Relaxed structures: In3GaSb4

In In3GaSb4, every Sb atom was replaced by N, P or As. Each began in the structure of In3GaSb4, and the atoms and the lattice relaxed within its symmetry.

In3GaAs4 (R3m), held on the lattice of In3GaSb4, relaxed in r2SCAN (VASP):
{"group": "R3m", "cell": {"a": 4.563, "c": 44.803}, "sites": [["As", "3a", 0, 0, 0.0614], ["As", "3a", 0, 0, 0.3096], ["As", "3a", 0, 0, 0.5654], ["As", "3a", 0, 0, 0.8133], ["Ga", "3a", 0, 0, 0.2511], ["In", "3a", 0, 0, 0.5017], ["In", "3a", 0, 0, 0.7498], ["In", "3a", 0, 0, 0.9978]]}

In3GaAs4 (R3m), held on the lattice of In3GaSb4, relaxed in PBEsol (VASP):
{"group": "R3m", "cell": {"a": 4.541, "c": 44.533}, "sites": [["As", "3a", 0, 0, 0.0614], ["As", "3a", 0, 0, 0.3096], ["As", "3a", 0, 0, 0.5654], ["As", "3a", 0, 0, 0.8133], ["Ga", "3a", 0, 0, 0.2508], ["In", "3a", 0, 0, 0.5017], ["In", "3a", 0, 0, 0.7498], ["In", "3a", 0, 0, 0.9979]]}
